Computed properties of MgRuGa (I4mm)

The starting structure is a calculated one from the Alexandria database (agm002097856).

r2SCAN: meta-GGA DFT (our DFT code), gave the structure
HSE06: hybrid DFT (our DFT code), at the r2SCAN geometry
PBEsol: plane-wave DFT (our DFT code), relaxed for itself
HSEsol+SOC: hybrid DFT (our DFT code), at the r2SCAN geometry

Computing times, on virtual CPUs of a shared AMD EPYC server
Method | k-points | One run
r2SCAN (our DFT code) | 12×12×12 | 46 s on 1 CPU
r2SCAN (VASP) | 12×12×12 | not given
PBEsol (our DFT code) | 12×12×12 | 30 s on 1 CPU
MS1 (VASP) | 12×12×12 | not given
r2SCAN (our DFT code, second run) | 12×12×12 | 26 s on 1 CPU
HSE06 (our DFT code) | 11×11×11 | 28 s on 6 CPUs
HSEsol+SOC (our DFT code) | 11×11×11 | 90 s on 16 CPUs
PBEsol+DMFT (w2dynamics) | 12×12×12 | not given
One run is the wall time to compute the 3-atom cell from scratch, at fixed geometry with those k-points, plus any analysis of its bands, orbitals and charges, which differs between methods. DMFT's k-points and times are for primitive cells, which can have fewer atoms, and one run covers its bands and all the iterations of its loop.

The Fermi velocity is from interpolated bands, which at times puts it 10 to 20% too low. HSE06 tends to make a metal's bands too wide and its moments too large, so a GGA is often nearer to measurement. HSEsol+SOC tends to make a metal's bands too wide and its moments too large, so a GGA is often nearer to measurement. HSEsol is HSE06's screened hybrid on PBEsol in place of PBE. The density of states is a broadened average over interpolated bands, and can be 20% or more from the value at the Fermi level itself.

The crystal is tetragonal (I4mm). Its primitive cell in fractional coordinates:
a, b, c = 3.191, 3.191, 5.043 Å; α, β, γ = 108.44°, 71.56°, 90°
Mg 0.9999 0.0001 0.0001
Ga 0.6979 0.3021 0.6042
Ru 0.324 0.676 0.3519

At 0 K, PBEsol finds no imaginary vibration at the zone centre.

Property | Method and value
Formation energy (eV/atom) | r2SCAN gives −0.258, PBEsol gives −0.217
Volume per atom (Å³) | r2SCAN gives 15.31, PBEsol gives 15.19
Bulk modulus (GPa) | PBEsol gives 95
Density of states at E_F (states/eV per atom) | r2SCAN gives 0.42, HSE06 gives 0.29, PBEsol gives 0.51, HSEsol+SOC gives 0.30
Shear modulus (GPa) | PBEsol gives 62
Debye temperature from elasticity (K) | PBEsol gives 393
Highest phonon at Γ (cm⁻¹) | PBEsol gives 315
Mean Fermi velocity (10⁵ m/s) | r2SCAN gives 4.6, HSE06 gives 6.7, PBEsol gives 3.9, HSEsol+SOC gives 6.5

It has no band gap in r2SCAN. It has none in HSE06 or HSEsol+SOC either. Dynamical mean-field theory (PBEsol+DMFT in w2dynamics; U = 4.7 eV and J = 0.62 eV on Ru d) describes the paramagnet at 600 K. Such results depend on U and J. The paramagnet is a Fermi liquid. It has a mass enhancement of 1.1 and no large unscreened d moment.